Relaxed structures: In3Ga2P4As

Films of In3Ga2P4As with (010) faces were cut to different thicknesses. Each has the bulk's composition, and bare surfaces. Indices refer to the conventional cell of the ordered crystal (Imm2). On the tetragonal axes of the simpler crystal in which P and As aren't told apart, (010) is of the type {100}. The in-plane lattice was held at the bulk's, and all atoms relaxed.

The (010) surface of In3Ga2P4As (Imm2), 4.1 Å film, relaxed in PBEsol (VASP):
20
Lattice="28.8348 0 0 0 4.0494 0 0 0 15.0302" pbc="T T F"
P 1.403 0 4.503
As 7.946 0 4.984
In 2.579 2.025 5.354
Ga 5.731 0 5.906
Ga 28.602 0 6.106
P 24.062 0 6.336
In 8.56 2.025 6.466
P 4.715 2.025 6.581
In 25.467 2.025 6.701
P 27.901 2.025 7.099
P 13.484 0 7.931
In 11.049 0 8.33
P 19.132 0 8.449
In 22.977 0 8.564
P 9.645 2.025 8.694
Ga 14.185 2.025 8.924
Ga 20.148 2.025 9.124
In 16.996 0 9.676
As 22.363 2.025 10.046
P 15.82 2.025 10.527

The (010) surface of In3Ga2P4As (Imm2), 6.1 Å film, relaxed in PBEsol (VASP):
30
Lattice="28.8348 0 0 0 4.0494 0 0 0 17.0603" pbc="T T F"
As 6.965 0 6.241
P 24.542 0 6.22
P 13.169 0 6.279
P 18.775 0 6.276
P 1.293 0 6.352
In 8.429 2.025 6.837
In 25.872 2.025 6.817
In 2.656 2.025 6.853
Ga 14.246 2.025 6.899
Ga 19.867 2.025 6.874
Ga 0.272 0 8.53
Ga 5.934 0 8.53
In 11.886 0 8.53
In 17.506 0 8.53
In 23.363 0 8.53
P 4.585 2.025 8.53
P 10.328 2.025 8.53
P 15.949 2.025 8.53
As 21.679 2.025 8.53
P 27.763 2.025 8.53
In 2.656 2.025 10.208
In 8.429 2.025 10.223
Ga 14.246 2.025 10.162
Ga 19.867 2.025 10.186
In 25.872 2.025 10.244
P 1.293 0 10.708
As 6.965 0 10.82
P 13.169 0 10.781
P 18.775 0 10.784
P 24.542 0 10.84

The (010) surface of In3Ga2P4As (Imm2), 8.1 Å film, relaxed in PBEsol (VASP):
40
Lattice="28.8348 0 0 0 4.0494 0 0 0 19.0905" pbc="T T F"
As 6.968 0 6.193
P 24.551 0 6.178
P 13.234 0 6.267
P 18.787 0 6.281
P 1.25 0 6.354
In 25.807 2.025 6.932
In 2.556 2.025 6.992
In 8.345 2.025 6.984
Ga 14.237 2.025 7.009
Ga 19.824 2.025 6.977
Ga 0.146 0 8.437
Ga 5.814 0 8.369
In 11.787 0 8.371
In 17.42 0 8.435
In 23.232 0 8.353
P 4.517 2.025 8.547
P 10.271 2.025 8.576
P 15.899 2.025 8.644
As 21.603 2.025 8.627
P 27.684 2.025 8.592
P 1.481 0 10.446
As 7.185 0 10.464
P 13.266 0 10.498
P 18.934 0 10.543
P 24.689 0 10.515
In 3.002 2.025 10.655
In 8.815 2.025 10.737
Ga 14.563 2.025 10.654
Ga 20.232 2.025 10.722
In 26.204 2.025 10.719
Ga 5.407 0 12.113
In 16.974 0 12.099
In 22.762 0 12.107
Ga 28.654 0 12.082
In 11.39 0 12.159
P 15.668 2.025 12.736
P 4.369 2.025 12.809
P 27.651 2.025 12.823
P 10.133 2.025 12.913
As 21.386 2.025 12.897
